Relaxed structures from a DFT study of Fe on Mo's site in MoS2 (P63/mmc)

They can include metastable forms and reference structures, such as a clean host or a free molecule. Learned potentials proposed many of the starting structures, and made any amorphous part.

A periodic cell (FeMo37S76, charge -1, atomic moments summing to 2.9 μB), relaxed in r2SCAN+rVV10:
114
Lattice="-11.1062 -8.2442 0 1.5866 -13.7404 0 -3.1732 -5.4962 12.4361" pbc="T T T"
S -1.611 -15.559 1.548
S -3.19 -12.811 1.547
S -7.923 -10.064 1.547
S -6.341 -7.314 1.548
S -7.948 -21.045 1.585
S -9.529 -18.395 1.633
S -6.361 -18.297 1.563
S -7.951 -15.568 1.563
S -4.777 -15.557 1.557
S -9.528 -12.806 1.557
S -6.358 -12.812 1.555
S 0.008 -12.795 1.588
S -4.761 -10.062 1.557
S -11.112 -10.046 1.553
S -1.589 -10.05 1.564
S -3.174 -7.309 1.558
S -0.002 -7.321 1.564
S -4.768 -4.565 1.558
S -1.591 -4.56 1.554
Fe -9.533 -20.351 3.07
Mo -6.315 -20.123 3.112
Mo -7.927 -17.385 3.134
Mo -4.769 -17.387 3.114
Mo -9.529 -14.639 3.116
Mo -6.364 -14.639 3.113
Mo -3.19 -14.64 3.11
Mo -0.04 -14.639 3.1
Mo -11.114 -11.883 3.106
Mo -7.94 -11.89 3.11
Mo -4.771 -11.898 3.111
Mo -1.631 -11.876 3.111
Mo -9.492 -9.143 3.1
Mo -6.346 -9.145 3.11
Mo -3.179 -9.141 3.115
Mo -0.024 -9.139 3.134
Mo -4.762 -6.399 3.112
Mo -1.589 -6.389 3.113
Mo -3.181 -3.646 3.11
S -7.964 -21.033 4.614
S 0.026 -12.781 4.606
S -11.113 -10.037 4.648
S -9.529 -18.319 4.671
S -6.35 -18.304 4.675
S -3.177 -18.304 4.666
S -7.945 -15.551 4.676
S -4.774 -15.555 4.667
S -1.603 -15.552 4.666
S -11.114 -15.548 4.676
S -9.531 -12.798 4.665
S -6.358 -12.808 4.667
S -3.189 -12.813 4.674
S -7.931 -10.057 4.667
S -4.765 -10.064 4.667
S -1.6 -10.058 4.676
S -6.343 -7.317 4.674
S -3.175 -7.307 4.669
S -1.59 -4.554 4.665
S -11.106 -22.899 7.774
S -9.519 -20.152 7.774
S -6.347 -20.153 7.772
S -11.105 -17.405 7.771
S -7.933 -17.405 7.771
S -4.759 -17.403 7.774
S -1.585 -17.403 7.773
S -12.693 -14.656 7.774
S -9.519 -14.656 7.772
S -6.345 -14.656 7.774
S -3.172 -14.656 7.775
S -11.105 -11.907 7.773
S -7.932 -11.908 7.774
S -4.758 -11.908 7.775
S -1.584 -11.909 7.774
S -9.519 -9.159 7.773
S -6.346 -9.16 7.774
S -3.172 -9.159 7.774
S -4.759 -6.411 7.774
Mo -9.519 -23.815 9.329
Mo -11.105 -21.068 9.332
Mo -7.933 -21.067 9.33
Mo -12.691 -18.32 9.329
Mo -9.519 -18.32 9.328
Mo -6.346 -18.32 9.329
Mo -3.172 -18.319 9.329
Mo -11.106 -15.572 9.328
Mo -7.932 -15.572 9.328
Mo -4.758 -15.571 9.331
Mo -1.585 -15.572 9.33
Mo -12.692 -12.823 9.329
Mo -9.519 -12.823 9.329
Mo -6.346 -12.823 9.33
Mo -3.172 -12.825 9.331
Mo -7.933 -10.075 9.329
Mo -4.759 -10.076 9.33
Mo -6.346 -7.327 9.329
Mo -3.172 -7.327 9.331
S -11.107 -22.901 10.888
S -7.933 -22.9 10.885
S -12.692 -20.152 10.886
S -9.519 -20.152 10.886
S -6.346 -20.152 10.885
S -11.105 -17.404 10.884
S -7.933 -17.404 10.884
S -4.758 -17.404 10.886
S -1.585 -17.404 10.885
S -12.691 -14.655 10.886
S -9.519 -14.656 10.884
S -6.346 -14.656 10.885
S -3.17 -14.657 10.888
S -11.106 -11.908 10.885
S -7.933 -11.907 10.885
S -4.759 -11.908 10.886
S -6.346 -9.159 10.885
S -3.172 -9.159 10.885
S -4.76 -6.411 10.886

A periodic cell (FeMo37S76, charge +1, atomic moments summing to 1.1 μB), relaxed in r2SCAN+rVV10:
114
Lattice="-11.1062 -8.2442 0 1.5866 -13.7404 0 -3.1732 -5.4962 12.4361" pbc="T T T"
S -7.931 -15.563 1.55
S -1.582 -15.571 1.546
S -11.107 -10.107 1.543
S -7.937 -10.073 1.545
S -0.001 -7.32 1.549
S -8.051 -21.026 1.637
S -9.521 -18.339 1.597
S -6.359 -18.327 1.552
S -4.755 -15.573 1.554
S -9.512 -12.828 1.55
S -6.336 -12.82 1.555
S -3.149 -12.826 1.553
S 0.115 -12.78 1.637
S -4.759 -10.075 1.554
S -1.577 -10.081 1.551
S -6.372 -7.332 1.553
S -3.186 -7.332 1.553
S -4.766 -4.582 1.555
S -1.595 -4.591 1.553
Mo -6.367 -20.159 3.109
Fe -9.522 -20.034 3.109
Mo -7.941 -17.386 3.108
Mo -4.767 -17.408 3.109
Mo -9.518 -14.653 3.108
Mo -6.34 -14.654 3.109
Mo -3.164 -14.657 3.109
Mo 0.02 -14.702 3.109
Mo -11.107 -11.927 3.109
Mo -7.93 -11.903 3.109
Mo -4.745 -11.906 3.109
Mo -1.568 -11.912 3.109
Mo -9.54 -9.207 3.109
Mo -6.354 -9.162 3.109
Mo -3.17 -9.164 3.109
Mo 0.005 -9.142 3.109
Mo -4.775 -6.415 3.109
Mo -1.596 -6.42 3.109
Mo -3.177 -3.664 3.109
S -10.992 -21.024 4.581
S -8.05 -21.026 4.581
S -9.521 -18.339 4.62
S -6.359 -18.327 4.665
S -3.18 -18.322 4.663
S -11.107 -15.565 4.668
S -7.931 -15.564 4.667
S -4.756 -15.573 4.664
S -1.582 -15.57 4.672
S -9.512 -12.828 4.667
S -6.337 -12.82 4.662
S -3.149 -12.826 4.665
S -11.107 -10.107 4.675
S -7.937 -10.073 4.673
S -4.759 -10.075 4.664
S -1.577 -10.081 4.666
S -6.372 -7.332 4.665
S -3.186 -7.332 4.665
S -1.595 -4.591 4.664
S -11.104 -22.897 7.771
S -9.519 -20.15 7.779
S -6.348 -20.154 7.772
S -11.103 -17.403 7.773
S -7.934 -17.404 7.773
S -4.76 -17.404 7.772
S -1.585 -17.403 7.769
S -12.692 -14.657 7.772
S -9.519 -14.656 7.774
S -6.346 -14.656 7.774
S -3.173 -14.655 7.771
S -11.105 -11.907 7.772
S -7.932 -11.908 7.773
S -4.759 -11.908 7.772
S -1.583 -11.909 7.771
S -9.519 -9.157 7.773
S -6.346 -9.159 7.772
S -3.172 -9.16 7.772
S -4.759 -6.413 7.771
Mo -9.519 -23.816 9.328
Mo -11.105 -21.067 9.33
Mo -7.933 -21.067 9.331
Mo -12.691 -18.32 9.326
Mo -9.519 -18.319 9.331
Mo -6.346 -18.32 9.327
Mo -3.172 -18.32 9.324
Mo -11.105 -15.571 9.329
Mo -7.932 -15.572 9.329
Mo -4.758 -15.572 9.328
Mo -1.586 -15.571 9.324
Mo -12.692 -12.823 9.324
Mo -9.519 -12.824 9.328
Mo -6.345 -12.824 9.328
Mo -3.172 -12.824 9.327
Mo -7.932 -10.075 9.328
Mo -4.759 -10.076 9.327
Mo -6.346 -7.327 9.327
Mo -3.172 -7.327 9.327
S -11.108 -22.901 10.883
S -7.933 -22.901 10.883
S -12.693 -20.152 10.883
S -9.519 -20.152 10.886
S -6.344 -20.151 10.883
S -11.107 -17.403 10.884
S -7.93 -17.404 10.884
S -4.757 -17.406 10.882
S -1.586 -17.403 10.876
S -12.693 -14.653 10.883
S -9.519 -14.655 10.884
S -6.344 -14.656 10.883
S -3.17 -14.656 10.882
S -11.108 -11.909 10.883
S -7.933 -11.908 10.883
S -4.758 -11.908 10.882
S -6.345 -9.16 10.882
S -3.172 -9.16 10.881
S -4.759 -6.409 10.882

A periodic cell (FeMo17S36, charge -1, atomic moments summing to 2.9 μB), relaxed in r2SCAN+rVV10:
54
Lattice="9.5196 0 0 4.7598 8.2442 0 0 0 12.4361" pbc="T T T"
S 4.752 0.887 1.542
S 7.943 0.891 1.549
S 6.343 3.641 1.546
S 4.759 6.373 1.543
S 7.931 6.392 1.546
S 11.093 6.386 1.543
S 1.53 0.913 1.617
S 3.15 3.627 1.566
S 9.511 3.608 1.599
Mo 3.178 1.777 3.117
Mo 6.328 1.816 3.083
Mo 4.748 4.545 3.104
Mo 7.903 4.575 3.107
Mo 11.082 4.576 3.117
Mo 6.34 7.263 3.105
Mo 9.515 7.305 3.104
Mo 12.694 7.273 3.082
Fe 9.697 1.903 3.156
S 1.559 0.901 4.631
S 8.021 0.934 4.576
S 9.518 3.632 4.637
S 4.786 0.887 4.663
S 3.161 3.634 4.662
S 6.344 3.629 4.651
S 4.748 6.38 4.652
S 7.932 6.393 4.668
S 11.113 6.414 4.66
S 3.176 1.82 7.772
S 6.351 1.819 7.772
S 9.521 1.821 7.773
S 4.762 4.568 7.774
S 7.935 4.568 7.772
S 11.108 4.569 7.771
S 6.348 7.317 7.773
S 9.523 7.318 7.774
S 12.695 7.319 7.772
Mo 1.594 0.909 9.327
Mo 4.769 0.909 9.328
Mo 7.941 0.908 9.329
Mo 3.18 3.656 9.327
Mo 6.355 3.654 9.328
Mo 9.528 3.656 9.327
Mo 4.767 6.405 9.328
Mo 7.941 6.404 9.328
Mo 11.116 6.405 9.328
S 3.175 1.819 10.884
S 6.351 1.819 10.885
S 9.523 1.821 10.882
S 4.761 4.567 10.882
S 7.936 4.567 10.883
S 11.109 4.568 10.883
S 6.349 7.318 10.883
S 9.523 7.317 10.883
S 12.696 7.318 10.886

A periodic cell (FeMo17S36, charge +2), relaxed in HSE06:
54
Lattice="9.5196 0 0 4.7598 8.2442 0 0 0 12.4361" pbc="T T T"
S 1.502 0.949 1.645
S 4.758 0.918 1.584
S 9.509 3.594 1.631
S 3.166 3.654 1.573
S 6.35 3.659 1.573
S 4.762 6.414 1.572
S 7.937 6.414 1.565
S 11.104 6.412 1.576
S 8.031 0.969 1.652
Mo 3.16 1.827 3.115
Mo 6.343 1.831 3.115
Fe 9.53 1.859 3.113
Mo 4.753 4.574 3.11
Mo 7.925 4.589 3.111
Mo 11.097 4.574 3.108
Mo 6.351 7.308 3.111
Mo 9.517 7.327 3.111
Mo 12.688 7.316 3.108
S 1.502 0.946 4.585
S 4.758 0.917 4.643
S 8.032 0.966 4.572
S 9.511 3.597 4.585
S 3.163 3.662 4.649
S 4.758 6.411 4.648
S 11.105 6.412 4.642
S 6.351 3.663 4.65
S 7.936 6.415 4.657
S 3.175 1.829 7.794
S 6.346 1.829 7.793
S 9.52 1.832 7.795
S 4.76 4.581 7.795
S 7.935 4.58 7.792
S 11.105 4.579 7.791
S 6.348 7.329 7.793
S 9.519 7.329 7.793
S 12.694 7.329 7.792
Mo 1.591 0.921 9.325
Mo 4.764 0.92 9.327
Mo 7.938 0.921 9.324
Mo 3.177 3.668 9.323
Mo 6.353 3.668 9.322
Mo 9.524 3.669 9.322
Mo 4.764 6.42 9.325
Mo 7.937 6.417 9.324
Mo 11.11 6.418 9.322
S 3.171 1.833 10.857
S 6.348 1.833 10.856
S 9.519 1.834 10.853
S 4.76 4.581 10.852
S 7.934 4.582 10.855
S 11.104 4.583 10.854
S 6.347 7.332 10.856
S 9.52 7.328 10.855
S 12.69 7.331 10.855

A periodic cell (FeMo17S36, charge +1, net moment 1 μB), relaxed in HSE06:
54
Lattice="9.5196 0 0 4.7598 8.2442 0 0 0 12.4361" pbc="T T T"
S 4.76 0.908 1.572
S 3.159 3.648 1.576
S 6.361 3.653 1.577
S 9.509 3.672 1.613
S 4.755 6.374 1.558
S 7.933 6.43 1.553
S 11.107 6.425 1.565
S 1.502 0.936 1.651
S 8.027 0.95 1.652
Mo 3.174 1.809 3.11
Mo 6.338 1.817 3.11
Fe 9.521 1.929 3.109
Mo 4.756 4.553 3.11
Mo 7.924 4.629 3.11
Mo 11.101 4.605 3.109
Mo 6.322 7.264 3.109
Mo 9.516 7.331 3.109
Mo 12.714 7.274 3.109
S 1.503 0.935 4.57
S 4.76 0.907 4.647
S 8.027 0.949 4.568
S 3.158 3.648 4.643
S 6.362 3.652 4.643
S 9.509 3.672 4.604
S 4.755 6.373 4.66
S 7.934 6.43 4.666
S 11.108 6.424 4.654
S 3.173 1.83 7.793
S 6.348 1.83 7.793
S 9.521 1.832 7.796
S 4.761 4.577 7.795
S 7.934 4.579 7.794
S 11.107 4.579 7.794
S 6.347 7.329 7.794
S 9.521 7.329 7.795
S 12.695 7.328 7.794
Mo 1.591 0.919 9.328
Mo 4.764 0.919 9.327
Mo 7.939 0.919 9.328
Mo 3.177 3.666 9.328
Mo 6.352 3.665 9.328
Mo 9.524 3.667 9.327
Mo 4.765 6.415 9.328
Mo 7.938 6.415 9.327
Mo 11.112 6.415 9.327
S 3.173 1.83 10.862
S 6.348 1.83 10.862
S 9.521 1.832 10.86
S 4.761 4.577 10.86
S 7.935 4.579 10.86
S 11.107 4.579 10.861
S 6.347 7.329 10.861
S 9.521 7.328 10.86
S 12.694 7.328 10.861

A periodic cell (FeMo17S36, net moment 2 μB), relaxed in HSE06:
54
Lattice="9.5196 0 0 4.7598 8.2442 0 0 0 12.4361" pbc="T T T"
S 1.55 0.917 1.632
S 4.774 0.913 1.562
S 9.504 3.638 1.631
S 3.146 3.652 1.575
S 6.331 3.666 1.567
S 4.753 6.398 1.565
S 7.941 6.419 1.554
S 11.105 6.43 1.559
S 8.041 0.977 1.658
Mo 3.187 1.803 3.105
Mo 6.326 1.857 3.106
Fe 9.593 1.878 3.105
Mo 4.743 4.571 3.105
Mo 7.889 4.613 3.106
Mo 11.086 4.612 3.105
Mo 6.349 7.271 3.104
Mo 9.524 7.332 3.105
Mo 12.704 7.294 3.104
S 1.549 0.917 4.577
S 4.773 0.911 4.648
S 8.042 0.976 4.551
S 9.504 3.639 4.579
S 3.146 3.651 4.635
S 6.331 3.666 4.644
S 4.753 6.398 4.644
S 11.107 6.43 4.65
S 7.94 6.419 4.655
S 3.172 1.831 7.789
S 6.347 1.832 7.79
S 9.52 1.832 7.791
S 4.758 4.579 7.791
S 7.933 4.58 7.79
S 11.105 4.58 7.789
S 6.346 7.329 7.79
S 9.52 7.329 7.791
S 12.692 7.33 7.79
Mo 1.589 0.919 9.324
Mo 4.763 0.92 9.324
Mo 7.937 0.92 9.324
Mo 3.174 3.666 9.324
Mo 6.349 3.667 9.324
Mo 9.522 3.667 9.324
Mo 4.762 6.416 9.324
Mo 7.936 6.416 9.324
Mo 11.11 6.416 9.324
S 3.172 1.831 10.859
S 6.347 1.831 10.859
S 9.52 1.832 10.858
S 4.758 4.579 10.858
S 7.933 4.58 10.858
S 11.105 4.58 10.859
S 6.345 7.329 10.858
S 9.52 7.329 10.858
S 12.693 7.329 10.859

A periodic cell (FeMo17S36, charge -1, net moment 3 μB), relaxed in HSE06:
54
Lattice="9.5196 0 0 4.7598 8.2442 0 0 0 12.4361" pbc="T T T"
S 1.584 0.912 1.605
S 4.745 0.928 1.556
S 7.921 0.943 1.622
S 3.146 3.688 1.581
S 6.32 3.696 1.578
S 9.48 3.654 1.61
S 4.742 6.447 1.588
S 7.937 6.42 1.564
S 11.066 6.415 1.567
Fe 9.492 1.688 3.105
Mo 3.182 1.854 3.109
Mo 6.281 1.869 3.113
Mo 4.733 4.602 3.112
Mo 7.882 4.614 3.116
Mo 11.091 4.601 3.115
Mo 6.386 7.323 3.108
Mo 9.498 7.335 3.11
Mo 12.624 7.32 3.108
S 1.574 0.915 4.608
S 7.928 0.944 4.592
S 3.148 3.685 4.643
S 6.318 3.694 4.649
S 9.481 3.674 4.632
S 4.743 6.451 4.63
S 4.74 0.925 4.665
S 7.935 6.427 4.658
S 11.069 6.42 4.655
S 3.161 1.833 7.793
S 6.336 1.833 7.793
S 9.508 1.833 7.792
S 4.748 4.582 7.793
S 7.922 4.58 7.792
S 11.094 4.58 7.792
S 6.335 7.328 7.793
S 9.509 7.329 7.794
S 12.681 7.329 7.793
Mo 1.578 0.92 9.328
Mo 4.752 0.92 9.329
Mo 7.926 0.92 9.329
Mo 3.164 3.668 9.329
Mo 6.338 3.668 9.328
Mo 9.512 3.667 9.328
Mo 4.751 6.416 9.329
Mo 7.925 6.415 9.328
Mo 11.099 6.414 9.329
S 3.161 1.832 10.864
S 6.336 1.832 10.864
S 9.509 1.832 10.864
S 4.748 4.581 10.864
S 7.922 4.579 10.864
S 11.094 4.579 10.865
S 6.336 7.328 10.864
S 9.509 7.327 10.863
S 12.681 7.329 10.865

A periodic cell (FeMo17S36, charge -2, net moment 4 μB), relaxed in HSE06:
54
Lattice="9.5196 0 0 4.7598 8.2442 0 0 0 12.4361" pbc="T T T"
S 4.769 0.911 1.547
S 1.573 0.912 1.601
S 7.986 0.945 1.632
S 3.156 3.659 1.579
S 6.348 3.674 1.578
S 9.508 3.668 1.596
S 4.767 6.403 1.577
S 7.945 6.425 1.569
S 11.102 6.426 1.552
Mo 3.202 1.823 3.104
Mo 6.307 1.843 3.107
Fe 9.481 1.775 3.106
Mo 4.75 4.572 3.106
Mo 7.916 4.609 3.106
Mo 11.107 4.611 3.106
Mo 6.36 7.293 3.106
Mo 9.525 7.335 3.105
Mo 12.683 7.286 3.104
S 1.569 0.912 4.605
S 7.985 0.946 4.579
S 3.156 3.658 4.632
S 6.348 3.675 4.634
S 9.51 3.67 4.619
S 4.765 6.403 4.635
S 7.946 6.424 4.642
S 4.766 0.91 4.664
S 11.104 6.428 4.658
S 3.174 1.834 7.787
S 6.349 1.834 7.787
S 9.522 1.836 7.786
S 4.761 4.582 7.787
S 7.936 4.582 7.787
S 11.106 4.582 7.786
S 6.347 7.33 7.787
S 9.521 7.331 7.788
S 12.695 7.331 7.787
Mo 1.591 0.921 9.323
Mo 4.764 0.922 9.324
Mo 7.939 0.922 9.323
Mo 3.177 3.669 9.323
Mo 6.352 3.67 9.323
Mo 9.524 3.669 9.324
Mo 4.765 6.417 9.324
Mo 7.938 6.417 9.323
Mo 11.111 6.416 9.323
S 3.173 1.833 10.86
S 6.35 1.834 10.86
S 9.522 1.834 10.861
S 4.761 4.581 10.86
S 7.935 4.581 10.861
S 11.107 4.581 10.861
S 6.348 7.331 10.86
S 9.522 7.33 10.859
S 12.695 7.331 10.86

A periodic cell (FeMo17S36, charge +2), relaxed in HSE06:
54
Lattice="9.5196 0 0 4.7598 8.2442 0 0 0 12.4361" pbc="T T T"
S 1.503 0.939 1.646
S 4.763 0.91 1.568
S 8.032 0.953 1.648
S 3.162 3.649 1.573
S 6.364 3.654 1.574
S 9.513 3.675 1.611
S 4.758 6.373 1.552
S 7.936 6.433 1.55
S 11.11 6.428 1.56
Mo 3.175 1.812 3.105
Mo 6.34 1.82 3.106
Fe 9.524 1.931 3.103
Mo 4.758 4.556 3.105
Mo 7.927 4.631 3.106
Mo 11.103 4.609 3.105
Mo 6.319 7.265 3.104
Mo 9.518 7.335 3.105
Mo 12.72 7.275 3.103
S 1.502 0.941 4.564
S 4.762 0.912 4.642
S 8.032 0.954 4.561
S 3.16 3.651 4.637
S 6.363 3.655 4.637
S 9.512 3.677 4.599
S 11.111 6.43 4.649
S 4.757 6.375 4.655
S 7.934 6.435 4.66
S 3.173 1.83 7.796
S 6.347 1.829 7.796
S 9.52 1.831 7.798
S 4.76 4.577 7.797
S 7.933 4.579 7.796
S 11.106 4.579 7.796
S 6.346 7.327 7.796
S 9.52 7.327 7.797
S 12.694 7.327 7.796
Mo 1.591 0.919 9.324
Mo 4.765 0.92 9.324
Mo 7.939 0.919 9.324
Mo 3.178 3.667 9.324
Mo 6.352 3.666 9.324
Mo 9.525 3.668 9.324
Mo 4.765 6.415 9.325
Mo 7.938 6.416 9.325
Mo 11.112 6.415 9.324
S 3.172 1.83 10.853
S 6.347 1.83 10.853
S 9.52 1.832 10.851
S 4.76 4.577 10.851
S 7.933 4.579 10.852
S 11.106 4.579 10.852
S 6.346 7.328 10.853
S 9.52 7.327 10.852
S 12.694 7.327 10.852

A periodic cell (FeMo17S36), relaxed in HSE06:
54
Lattice="9.5196 0 0 4.7598 8.2442 0 0 0 12.4361" pbc="T T T"
S 4.756 0.923 1.586
S 3.149 3.633 1.579
S 6.375 3.636 1.581
S 9.518 3.701 1.595
S 4.758 6.336 1.556
S 7.927 6.431 1.566
S 11.11 6.436 1.566
S 1.411 0.955 1.693
S 8.109 0.961 1.693
Mo 3.143 1.814 3.11
Mo 6.366 1.816 3.11
Fe 9.519 2.076 3.11
Mo 4.757 4.529 3.11
Mo 7.957 4.606 3.11
Mo 11.082 4.601 3.109
Mo 6.29 7.23 3.109
Mo 12.738 7.238 3.109
Mo 9.514 7.342 3.109
S 1.412 0.954 4.527
S 8.109 0.96 4.526
S 4.757 0.923 4.633
S 3.149 3.633 4.64
S 6.375 3.636 4.639
S 9.519 3.701 4.623
S 4.758 6.336 4.662
S 7.927 6.43 4.653
S 11.111 6.435 4.652
S 3.172 1.827 7.793
S 6.349 1.827 7.793
S 9.52 1.83 7.795
S 4.761 4.573 7.796
S 7.934 4.577 7.795
S 11.107 4.577 7.794
S 6.346 7.326 7.794
S 9.521 7.326 7.795
S 12.695 7.325 7.794
Mo 1.59 0.917 9.328
Mo 4.765 0.916 9.327
Mo 7.939 0.916 9.328
Mo 3.177 3.662 9.327
Mo 6.352 3.662 9.328
Mo 9.524 3.665 9.327
Mo 4.765 6.411 9.328
Mo 7.938 6.413 9.328
Mo 11.112 6.413 9.327
S 3.173 1.827 10.862
S 6.349 1.826 10.862
S 9.521 1.83 10.86
S 4.761 4.573 10.86
S 7.934 4.577 10.86
S 11.107 4.577 10.86
S 6.347 7.326 10.861
S 9.522 7.326 10.86
S 12.695 7.325 10.861

A periodic cell (FeMo17S36, charge +2, net moment 2 μB), relaxed in DD-RSH-CAM:
54
Lattice="9.5196 0 0 4.7598 8.2442 0 0 0 12.4361" pbc="T T T"
S 1.506 0.945 1.644
S 4.751 0.916 1.586
S 9.509 3.609 1.625
S 3.171 3.654 1.573
S 6.357 3.661 1.577
S 4.767 6.417 1.574
S 7.944 6.417 1.555
S 11.099 6.407 1.574
S 8.02 0.959 1.665
Mo 3.165 1.836 3.118
Mo 6.323 1.831 3.116
Fe 9.526 1.866 3.113
Mo 4.752 4.575 3.11
Mo 7.93 4.602 3.114
Mo 11.107 4.575 3.107
Mo 6.365 7.298 3.108
Mo 9.513 7.325 3.111
Mo 12.677 7.294 3.107
S 1.506 0.94 4.587
S 4.751 0.916 4.642
S 8.02 0.956 4.559
S 9.513 3.61 4.592
S 3.167 3.665 4.649
S 6.357 3.666 4.648
S 4.763 6.416 4.645
S 11.1 6.41 4.644
S 7.942 6.419 4.667
S 3.175 1.828 7.795
S 6.346 1.828 7.795
S 9.521 1.831 7.796
S 4.76 4.579 7.797
S 7.936 4.579 7.793
S 11.105 4.578 7.792
S 6.348 7.328 7.795
S 9.519 7.329 7.796
S 12.694 7.328 7.793
Mo 1.591 0.92 9.324
Mo 4.764 0.92 9.327
Mo 7.939 0.922 9.324
Mo 3.177 3.668 9.323
Mo 6.354 3.668 9.322
Mo 9.524 3.669 9.322
Mo 4.765 6.42 9.325
Mo 7.938 6.418 9.324
Mo 11.111 6.417 9.321
S 3.17 1.833 10.856
S 6.348 1.834 10.854
S 9.519 1.834 10.851
S 4.759 4.581 10.85
S 7.933 4.582 10.853
S 11.105 4.583 10.852
S 6.346 7.332 10.855
S 9.521 7.327 10.853
S 12.689 7.331 10.852

A periodic cell (FeMo17S36, charge -1, net moment 3 μB), relaxed in DD-RSH-CAM:
54
Lattice="9.5196 0 0 4.7598 8.2442 0 0 0 12.4361" pbc="T T T"
S 1.645 0.873 1.558
S 4.76 0.928 1.568
S 7.895 0.925 1.579
S 3.121 3.669 1.594
S 6.301 3.691 1.577
S 9.487 3.72 1.573
S 4.734 6.447 1.595
S 7.93 6.412 1.561
S 11.073 6.438 1.57
Mo 3.192 1.805 3.112
Fe 9.541 1.819 3.103
Mo 6.291 1.869 3.112
Mo 4.716 4.597 3.112
Mo 7.868 4.609 3.112
Mo 11.049 4.637 3.113
Mo 6.389 7.306 3.111
Mo 9.499 7.337 3.112
Mo 12.626 7.337 3.112
S 7.9 0.925 4.642
S 3.121 3.668 4.631
S 6.302 3.69 4.647
S 9.488 3.714 4.647
S 4.735 6.449 4.628
S 1.643 0.873 4.663
S 4.761 0.927 4.657
S 7.929 6.412 4.663
S 11.074 6.438 4.653
S 3.161 1.829 7.793
S 6.335 1.83 7.793
S 9.508 1.83 7.792
S 4.746 4.579 7.794
S 7.921 4.577 7.793
S 11.093 4.578 7.793
S 6.333 7.326 7.794
S 9.508 7.327 7.795
S 12.68 7.328 7.793
Mo 1.578 0.917 9.328
Mo 4.752 0.919 9.329
Mo 7.925 0.918 9.328
Mo 3.163 3.665 9.328
Mo 6.337 3.665 9.328
Mo 9.511 3.664 9.328
Mo 4.75 6.414 9.328
Mo 7.923 6.412 9.328
Mo 11.098 6.413 9.328
S 3.161 1.829 10.864
S 6.335 1.83 10.864
S 9.508 1.829 10.864
S 4.746 4.578 10.863
S 7.921 4.576 10.863
S 11.094 4.577 10.863
S 6.334 7.325 10.863
S 9.508 7.325 10.862
S 12.68 7.327 10.864

A periodic cell (FeMo17S36, charge -2, net moment 4 μB), relaxed in DD-RSH-CAM:
54
Lattice="9.5196 0 0 4.7598 8.2442 0 0 0 12.4361" pbc="T T T"
S 1.627 0.879 1.572
S 4.773 0.914 1.561
S 7.924 0.909 1.57
S 3.151 3.655 1.586
S 6.347 3.668 1.58
S 9.511 3.727 1.575
S 4.761 6.411 1.581
S 7.944 6.421 1.568
S 11.106 6.432 1.558
Mo 3.205 1.8 3.105
Mo 6.31 1.837 3.106
Fe 9.51 1.816 3.106
Mo 4.75 4.574 3.106
Mo 7.918 4.619 3.106
Mo 11.091 4.631 3.106
Mo 6.37 7.292 3.106
Mo 9.527 7.334 3.106
Mo 12.676 7.291 3.106
S 1.628 0.878 4.639
S 7.925 0.907 4.642
S 3.151 3.655 4.625
S 6.347 3.667 4.631
S 9.511 3.725 4.637
S 4.761 6.411 4.631
S 7.944 6.421 4.643
S 4.773 0.913 4.65
S 11.106 6.431 4.653
S 3.174 1.833 7.786
S 6.349 1.833 7.786
S 9.521 1.834 7.787
S 4.76 4.581 7.787
S 7.934 4.581 7.786
S 11.106 4.581 7.785
S 6.347 7.33 7.787
S 9.521 7.331 7.787
S 12.694 7.331 7.786
Mo 1.592 0.92 9.323
Mo 4.764 0.921 9.324
Mo 7.938 0.921 9.323
Mo 3.176 3.667 9.323
Mo 6.351 3.668 9.323
Mo 9.524 3.67 9.324
Mo 4.764 6.416 9.324
Mo 7.937 6.416 9.324
Mo 11.111 6.416 9.323
S 3.173 1.832 10.862
S 6.349 1.832 10.861
S 9.522 1.833 10.86
S 4.76 4.58 10.86
S 7.934 4.58 10.86
S 11.107 4.581 10.861
S 6.347 7.33 10.86
S 9.522 7.329 10.86
S 12.694 7.331 10.861

A periodic cell (FeMo17S36, charge +2, net moment 2 μB), relaxed in DD-RSH-CAM:
54
Lattice="9.5196 0 0 4.7598 8.2442 0 0 0 12.4361" pbc="T T T"
S 1.602 0.88 1.575
S 4.766 0.909 1.558
S 7.967 0.92 1.61
S 3.152 3.651 1.581
S 6.349 3.665 1.574
S 9.507 3.724 1.564
S 4.762 6.393 1.567
S 7.943 6.428 1.557
S 11.101 6.432 1.555
Mo 3.192 1.806 3.106
Mo 6.317 1.829 3.104
Fe 9.533 1.867 3.105
Mo 4.75 4.564 3.105
Mo 7.921 4.627 3.106
Mo 11.093 4.622 3.104
Mo 6.363 7.284 3.104
Mo 9.523 7.337 3.105
Mo 12.679 7.284 3.105
S 1.601 0.884 4.636
S 7.966 0.921 4.599
S 3.15 3.655 4.629
S 6.349 3.667 4.636
S 9.506 3.729 4.647
S 4.761 6.394 4.642
S 4.767 0.91 4.652
S 7.942 6.431 4.652
S 11.099 6.433 4.654
S 3.173 1.83 7.797
S 6.347 1.83 7.796
S 9.52 1.832 7.798
S 4.76 4.58 7.796
S 7.932 4.58 7.797
S 11.106 4.579 7.796
S 6.346 7.327 7.796
S 9.519 7.328 7.798
S 12.694 7.328 7.796
Mo 1.592 0.92 9.325
Mo 4.765 0.92 9.325
Mo 7.939 0.92 9.324
Mo 3.179 3.668 9.324
Mo 6.351 3.668 9.324
Mo 9.525 3.67 9.324
Mo 4.765 6.417 9.325
Mo 7.938 6.417 9.324
Mo 11.112 6.417 9.323
S 9.52 1.833 10.85
S 3.172 1.831 10.852
S 6.348 1.832 10.852
S 4.76 4.579 10.852
S 7.932 4.58 10.851
S 11.106 4.581 10.851
S 6.346 7.328 10.852
S 9.519 7.327 10.851
S 12.692 7.329 10.852
